Relaxed structures: HfTaV2Ge2

In HfTaV2Ge2, one Hf atom in 4 was replaced by Sc, Ti or Zr. All runs used one cell of 24 atoms, in which the atoms and the lattice relaxed.

HfTaV2Ge2 (P4mm), relaxed in optPBE-vdW (VASP):
{"group": "P4mm", "cell": {"a": 3.653, "c": 7.223}, "sites": [["Ge", "1a", 0, 0, 0.1131], ["Ge", "1b", 0.5, 0.5, 0.6207], ["Hf", "1b", 0.5, 0.5, 0.9998], ["Ta", "1a", 0, 0, 0.7289], ["V", "2c", 0, 0.5, 0.3675]]}

HfTaV2Ge2 (P4mm), relaxed in r2SCAN+D3(BJ)-ATM (our DFT code):
{"group": "P4mm", "cell": {"a": 3.616, "c": 7.154}, "sites": [["Ge", "1a", 0, 0, 0.6205], ["Ge", "1b", 0.5, 0.5, 0.1136], ["Hf", "1a", 0, 0, 0.9997], ["Ta", "1b", 0.5, 0.5, 0.7285], ["V", "2c", 0, 0.5, 0.3677]]}

HfTaV2Ge2 (P4mm), relaxed in HISS (our DFT code):
{"group": "P4mm", "cell": {"a": 3.605, "c": 7.159}, "sites": [["Ge", "1a", 0, 0, 0.1165], ["Ge", "1b", 0.5, 0.5, 0.6183], ["Hf", "1b", 0.5, 0.5, 0.997], ["Ta", "1a", 0, 0, 0.7301], ["V", "2c", 0, 0.5, 0.3678]]}

Sc substituting for Hf in HfTaV2Ge2 (P4mm), 1 in 4, relaxed in r2SCAN (our DFT code):
{"group": "I4mm", "cell": {"a": 7.256, "c": 14.362}, "sites": [["Ge", "2a", 0, 0, 0.1885], ["Ge", "2a", 0, 0, 0.6903], ["Ge", "4b", 0, 0.5, 0.1898], ["Ge", "8c", 0.2492, 0.2492, 0.9432], ["Hf", "2a", 0, 0, 0.5002], ["Hf", "4b", 0, 0.5, 0.0007], ["Sc", "2a", 0, 0, 0], ["Ta", "8c", 0.2487, 0.2487, 0.636], ["V", "8d", 0, 0.2487, 0.3162], ["V", "8d", 0, 0.2507, 0.8158]]}

Sc substituting for Hf in HfTaV2Ge2 (P4mm), 1 in 4, relaxed in PBEsol (our DFT code):
{"group": "I4mm", "cell": {"a": 7.21, "c": 14.27}, "sites": [["Ge", "2a", 0, 0, 0.1885], ["Ge", "2a", 0, 0, 0.6902], ["Ge", "4b", 0, 0.5, 0.1898], ["Ge", "8c", 0.2489, 0.2489, 0.9434], ["Hf", "2a", 0, 0, 0.4998], ["Hf", "4b", 0, 0.5, 0.0003], ["Sc", "2a", 0, 0, 0.9999], ["Ta", "8c", 0.2489, 0.2489, 0.6361], ["V", "8d", 0, 0.2489, 0.3163], ["V", "8d", 0, 0.2506, 0.8158]]}

Sc substituting for Hf in HfTaV2Ge2 (P4mm), 1 in 4, relaxed in optPBE-vdW (VASP):
{"group": "I4mm", "cell": {"a": 7.305, "c": 14.459}, "sites": [["Ge", "2a", 0, 0, 0.1882], ["Ge", "2a", 0, 0, 0.6902], ["Ge", "4b", 0, 0.5, 0.1898], ["Ge", "8c", 0.249, 0.249, 0.9435], ["Hf", "2a", 0, 0, 0.5002], ["Hf", "4b", 0, 0.5, 0.0008], ["Sc", "2a", 0, 0, 0.0001], ["Ta", "8c", 0.2488, 0.2488, 0.6356], ["V", "8d", 0, 0.2487, 0.3163], ["V", "8d", 0, 0.2507, 0.8159]]}

Sc substituting for Hf in HfTaV2Ge2 (P4mm), 1 in 4, relaxed in r2SCAN+D3(BJ)-ATM (our DFT code):
{"group": "I4mm", "cell": {"a": 7.232, "c": 14.323}, "sites": [["Ge", "2a", 0, 0, 0.1884], ["Ge", "2a", 0, 0, 0.6903], ["Ge", "4b", 0, 0.5, 0.1898], ["Ge", "8c", 0.2491, 0.2491, 0.9433], ["Hf", "2a", 0, 0, 0.5002], ["Hf", "4b", 0, 0.5, 0.0007], ["Sc", "2a", 0, 0, 0.0001], ["Ta", "8c", 0.2488, 0.2488, 0.6359], ["V", "8d", 0, 0.2487, 0.3162], ["V", "8d", 0, 0.2507, 0.8158]]}

Sc substituting for Hf in HfTaV2Ge2 (P4mm), 1 in 4, relaxed in HSE06 (our DFT code):
{"group": "I4mm", "cell": {"a": 7.236, "c": 14.361}, "sites": [["Ge", "2a", 0, 0, 0.1893], ["Ge", "2a", 0, 0, 0.691], ["Ge", "4b", 0, 0.5, 0.1906], ["Ge", "8c", 0.2491, 0.2491, 0.9421], ["Hf", "2a", 0, 0, 0.5007], ["Hf", "4b", 0, 0.5, 0.0014], ["Sc", "2a", 0, 0, 0.0005], ["Ta", "8c", 0.2488, 0.2488, 0.6356], ["V", "8d", 0, 0.2488, 0.3162], ["V", "8d", 0, 0.2506, 0.8158]]}

Sc substituting for Hf in HfTaV2Ge2 (P4mm), 1 in 4, relaxed in HISS (our DFT code):
{"group": "I4mm", "cell": {"a": 7.211, "c": 14.317}, "sites": [["Ge", "2a", 0, 0, 0.1899], ["Ge", "2a", 0, 0, 0.6914], ["Ge", "4b", 0, 0.5, 0.1908], ["Ge", "8c", 0.2492, 0.2492, 0.9416], ["Hf", "2a", 0, 0, 0.5008], ["Hf", "4b", 0, 0.5, 0.0014], ["Sc", "2a", 0, 0, 0.0006], ["Ta", "8c", 0.2487, 0.2487, 0.6358], ["V", "8d", 0, 0.2493, 0.3162], ["V", "8d", 0, 0.2511, 0.8158]]}

Ti substituting for Hf in HfTaV2Ge2 (P4mm), 1 in 4, relaxed in r2SCAN (our DFT code):
{"group": "I4mm", "cell": {"a": 7.229, "c": 14.296}, "sites": [["Ge", "2a", 0, 0, 0.1871], ["Ge", "2a", 0, 0, 0.6891], ["Ge", "4b", 0, 0.5, 0.1898], ["Ge", "8c", 0.2458, 0.2458, 0.9443], ["Hf", "2a", 0, 0, 0.4988], ["Hf", "4b", 0, 0.5, 0.0003], ["Ta", "8c", 0.2497, 0.2497, 0.1355], ["Ti", "2a", 0, 0, 0], ["V", "8d", 0, 0.2493, 0.816], ["V", "8d", 0, 0.2494, 0.3166]]}

Ti substituting for Hf in HfTaV2Ge2 (P4mm), 1 in 4, relaxed in PBEsol (our DFT code):
{"group": "I4mm", "cell": {"a": 7.183, "c": 14.214}, "sites": [["Ge", "2a", 0, 0, 0.1868], ["Ge", "2a", 0, 0, 0.6891], ["Ge", "4b", 0, 0.5, 0.19], ["Ge", "8c", 0.2456, 0.2456, 0.9445], ["Hf", "2a", 0, 0, 0.4985], ["Hf", "4b", 0, 0.5, 0.0001], ["Ta", "8c", 0.2498, 0.2498, 0.1355], ["Ti", "2a", 0, 0, 0.9995], ["V", "8d", 0, 0.2492, 0.3166], ["V", "8d", 0, 0.2494, 0.8161]]}

Ti substituting for Hf in HfTaV2Ge2 (P4mm), 1 in 4, relaxed in optPBE-vdW (VASP):
{"group": "I4mm", "cell": {"a": 7.279, "c": 14.399}, "sites": [["Ge", "2a", 0, 0, 0.1867], ["Ge", "2a", 0, 0, 0.689], ["Ge", "4b", 0, 0.5, 0.1897], ["Ge", "8c", 0.2457, 0.2457, 0.9446], ["Hf", "2a", 0, 0, 0.4987], ["Hf", "4b", 0, 0.5, 0.0003], ["Ta", "8c", 0.2498, 0.2498, 0.1352], ["Ti", "2a", 0, 0, 0.9999], ["V", "8d", 0, 0.2492, 0.3167], ["V", "8d", 0, 0.2494, 0.8161]]}

Ti substituting for Hf in HfTaV2Ge2 (P4mm), 1 in 4, relaxed in r2SCAN+D3(BJ)-ATM (our DFT code):
{"group": "I4mm", "cell": {"a": 7.205, "c": 14.258}, "sites": [["Ge", "2a", 0, 0, 0.1871], ["Ge", "2a", 0, 0, 0.6891], ["Ge", "4b", 0, 0.5, 0.1898], ["Ge", "8c", 0.2457, 0.2457, 0.9444], ["Hf", "2a", 0, 0, 0.4988], ["Hf", "4b", 0, 0.5, 0.0003], ["Ta", "8c", 0.2497, 0.2497, 0.1354], ["Ti", "2a", 0, 0, 0.0001], ["V", "8d", 0, 0.2493, 0.816], ["V", "8d", 0, 0.2494, 0.3166]]}

Ti substituting for Hf in HfTaV2Ge2 (P4mm), 1 in 4, relaxed in HSE06 (our DFT code):
{"group": "I4mm", "cell": {"a": 7.208, "c": 14.296}, "sites": [["Ge", "2a", 0, 0, 0.1882], ["Ge", "2a", 0, 0, 0.6896], ["Ge", "4b", 0, 0.5, 0.1906], ["Ge", "8c", 0.2454, 0.2454, 0.9434], ["Hf", "2a", 0, 0, 0.4994], ["Hf", "4b", 0, 0.5, 0.0011], ["Ta", "8c", 0.2492, 0.2492, 0.1346], ["Ti", "2a", 0, 0, 0.0017], ["V", "8d", 0, 0.249, 0.816], ["V", "8d", 0, 0.2495, 0.3166]]}

Ti substituting for Hf in HfTaV2Ge2 (P4mm), 1 in 4, relaxed in HISS (our DFT code):
{"group": "I4mm", "cell": {"a": 7.178, "c": 14.269}, "sites": [["Ge", "2a", 0, 0, 0.1887], ["Ge", "2a", 0, 0, 0.6898], ["Ge", "4b", 0, 0.5, 0.1908], ["Ge", "8c", 0.2453, 0.2453, 0.9431], ["Hf", "2a", 0, 0, 0.4998], ["Hf", "4b", 0, 0.5, 0.0015], ["Ta", "8c", 0.2491, 0.2491, 0.1342], ["Ti", "2a", 0, 0, 0.0025], ["V", "8d", 0, 0.2487, 0.8159], ["V", "8d", 0, 0.2494, 0.3166]]}

Zr substituting for Hf in HfTaV2Ge2 (P4mm), 1 in 4, relaxed in r2SCAN (our DFT code):
{"group": "I4mm", "cell": {"a": 7.263, "c": 14.362}, "sites": [["Ge", "2a", 0, 0, 0.1901], ["Ge", "2a", 0, 0, 0.6903], ["Ge", "4b", 0, 0.5, 0.1896], ["Ge", "8c", 0.2494, 0.2494, 0.443], ["Hf", "2a", 0, 0, 0.5006], ["Hf", "4b", 0, 0.5, 0.5], ["Ta", "8c", 0.2495, 0.2495, 0.6362], ["V", "8d", 0, 0.25, 0.3161], ["V", "8d", 0, 0.2507, 0.816], ["Zr", "2a", 0, 0, 0]]}

Zr substituting for Hf in HfTaV2Ge2 (P4mm), 1 in 4, relaxed in PBEsol (our DFT code):
{"group": "I4mm", "cell": {"a": 7.217, "c": 14.275}, "sites": [["Ge", "2a", 0, 0, 0.1899], ["Ge", "2a", 0, 0, 0.6903], ["Ge", "4b", 0, 0.5, 0.1896], ["Ge", "8c", 0.2495, 0.2495, 0.4432], ["Hf", "2a", 0, 0, 0.5003], ["Hf", "4b", 0, 0.5, 0.4997], ["Ta", "8c", 0.2495, 0.2495, 0.6362], ["V", "8d", 0, 0.25, 0.3161], ["V", "8d", 0, 0.2507, 0.8161], ["Zr", "2a", 0, 0, 0.9996]]}

Zr substituting for Hf in HfTaV2Ge2 (P4mm), 1 in 4, relaxed in optPBE-vdW (VASP):
{"group": "I4mm", "cell": {"a": 7.312, "c": 14.461}, "sites": [["Ge", "2a", 0, 0, 0.1898], ["Ge", "2a", 0, 0, 0.6902], ["Ge", "4b", 0, 0.5, 0.1894], ["Ge", "8c", 0.2494, 0.2494, 0.4433], ["Hf", "2a", 0, 0, 0.5006], ["Hf", "4b", 0, 0.5, 0.5], ["Ta", "8c", 0.2495, 0.2495, 0.6358], ["V", "8d", 0, 0.25, 0.3162], ["V", "8d", 0, 0.2507, 0.8161], ["Zr", "2a", 0, 0, 0.9999]]}

Zr substituting for Hf in HfTaV2Ge2 (P4mm), 1 in 4, relaxed in r2SCAN+D3(BJ)-ATM (our DFT code):
{"group": "I4mm", "cell": {"a": 7.24, "c": 14.324}, "sites": [["Ge", "2a", 0, 0, 0.19], ["Ge", "2a", 0, 0, 0.6902], ["Ge", "4b", 0, 0.5, 0.1896], ["Ge", "8c", 0.2494, 0.2494, 0.443], ["Hf", "2a", 0, 0, 0.5006], ["Hf", "4b", 0, 0.5, 0], ["Ta", "8c", 0.2495, 0.2495, 0.636], ["V", "8d", 0, 0.25, 0.3161], ["V", "8d", 0, 0.2507, 0.816], ["Zr", "2a", 0, 0, 0]]}

Zr substituting for Hf in HfTaV2Ge2 (P4mm), 1 in 4, relaxed in HSE06 (our DFT code):
{"group": "I4mm", "cell": {"a": 7.242, "c": 14.362}, "sites": [["Ge", "2a", 0, 0, 0.1907], ["Ge", "2a", 0, 0, 0.6909], ["Ge", "4b", 0, 0.5, 0.1904], ["Ge", "8c", 0.2497, 0.2497, 0.4421], ["Hf", "2a", 0, 0, 0.5013], ["Hf", "4b", 0, 0.5, 0.0009], ["Ta", "8c", 0.2497, 0.2497, 0.6354], ["V", "8d", 0, 0.2501, 0.3161], ["V", "8d", 0, 0.2505, 0.816], ["Zr", "2a", 0, 0, 0.001]]}

Zr substituting for Hf in HfTaV2Ge2 (P4mm), 1 in 4, relaxed in HISS (our DFT code):
{"group": "I4mm", "cell": {"a": 7.214, "c": 14.338}, "sites": [["Ge", "2a", 0, 0, 0.1911], ["Ge", "2a", 0, 0, 0.6912], ["Ge", "4b", 0, 0.5, 0.1907], ["Ge", "8c", 0.2496, 0.2496, 0.4416], ["Hf", "2a", 0, 0, 0.5018], ["Hf", "4b", 0, 0.5, 0.0014], ["Ta", "8c", 0.2497, 0.2497, 0.6351], ["V", "8d", 0, 0.2502, 0.316], ["V", "8d", 0, 0.2506, 0.816], ["Zr", "2a", 0, 0, 0.0015]]}
